Relaxed structures: Ti2VWSi8

Biaxial strain was applied to Ti2VWSi8 in the (001) plane. Positive strain is tensile. Indices refer to the conventional cell of the ordered crystal (C222). The atoms and the rest of the lattice relaxed, so that the only stress is the imposed one.

Ti2VWSi8 (C222), -1% biaxial strain in the (001) plane, relaxed in r2SCAN (VASP):
{"group": "C222", "cell": {"a": 8.078, "b": 8.391, "c": 4.675}, "sites": [["Si", "4e", 0.1645, 0, 0], ["Si", "4f", 0.1577, 0.5, 0.5], ["Si", "8l", 0.0938, 0.2528, 0.7562], ["Ti", "4k", 0.25, 0.25, 0.2532], ["V", "2b", 0, 0.5, 0], ["W", "2d", 0, 0, 0.5]]}

Ti2VWSi8 (C222), -1% biaxial strain in the (001) plane, relaxed in PBE (GPAW):
{"group": "C222", "cell": {"a": 8.123, "b": 8.448, "c": 4.713}, "sites": [["Si", "4e", 0.1648, 0, 0], ["Si", "4f", 0.1584, 0.5, 0.5], ["Si", "8l", 0.0933, 0.2527, 0.756], ["Ti", "4k", 0.25, 0.25, 0.2531], ["V", "2b", 0, 0.5, 0], ["W", "2d", 0, 0, 0.5]]}

Ti2VWSi8 (C222), -2% biaxial strain in the (001) plane, relaxed in r2SCAN (VASP):
{"group": "C222", "cell": {"a": 7.996, "b": 8.306, "c": 4.692}, "sites": [["Si", "4e", 0.1655, 0, 0], ["Si", "4f", 0.1586, 0.5, 0.5], ["Si", "8l", 0.0932, 0.253, 0.7565], ["Ti", "4k", 0.25, 0.25, 0.2532], ["V", "2b", 0, 0.5, 0], ["W", "2d", 0, 0, 0.5]]}

Ti2VWSi8 (C222), -2% biaxial strain in the (001) plane, relaxed in PBE (GPAW):
{"group": "C222", "cell": {"a": 8.041, "b": 8.363, "c": 4.732}, "sites": [["Si", "4e", 0.1657, 0, 0], ["Si", "4f", 0.1592, 0.5, 0.5], ["Si", "8l", 0.0927, 0.2529, 0.7563], ["Ti", "4k", 0.25, 0.25, 0.2531], ["V", "2b", 0, 0.5, 0], ["W", "2d", 0, 0, 0.5]]}

Ti2VWSi8 (C222), -3% biaxial strain in the (001) plane, relaxed in r2SCAN (VASP):
{"group": "C222", "cell": {"a": 7.914, "b": 8.221, "c": 4.711}, "sites": [["Si", "4e", 0.1594, 0, 0], ["Si", "4f", 0.1664, 0.5, 0.5], ["Si", "8l", 0.0926, 0.2469, 0.7432], ["Ti", "4k", 0.25, 0.25, 0.2468], ["V", "2d", 0, 0, 0.5], ["W", "2b", 0, 0.5, 0]]}

Ti2VWSi8 (C222), -3% biaxial strain in the (001) plane, relaxed in PBE (GPAW):
{"group": "C222", "cell": {"a": 7.959, "b": 8.278, "c": 4.753}, "sites": [["Si", "4e", 0.1666, 0, 0], ["Si", "4f", 0.16, 0.5, 0.5], ["Si", "8l", 0.0921, 0.2531, 0.7566], ["Ti", "4k", 0.25, 0.25, 0.2531], ["V", "2b", 0, 0.5, 0], ["W", "2d", 0, 0, 0.5]]}

Ti2VWSi8 (C222), -3% biaxial strain in the (001) plane, other dimensions held, relaxed in r2SCAN (VASP):
{"group": "C222", "cell": {"a": 7.914, "b": 8.221, "c": 4.659}, "sites": [["Si", "4e", 0.1588, 0, 0], ["Si", "4f", 0.1661, 0.5, 0.5], ["Si", "8l", 0.0927, 0.2468, 0.7431], ["Ti", "4k", 0.25, 0.25, 0.2466], ["V", "2d", 0, 0, 0.5], ["W", "2b", 0, 0.5, 0]]}

Ti2VWSi8 (C222), -3% biaxial strain in the (001) plane, other dimensions held, relaxed in PBE (GPAW):
{"group": "C222", "cell": {"a": 7.959, "b": 8.278, "c": 4.695}, "sites": [["Si", "4e", 0.1663, 0, 0], ["Si", "4f", 0.1593, 0.5, 0.5], ["Si", "8l", 0.0923, 0.2531, 0.7567], ["Ti", "4k", 0.25, 0.25, 0.2533], ["V", "2b", 0, 0.5, 0], ["W", "2d", 0, 0, 0.5]]}
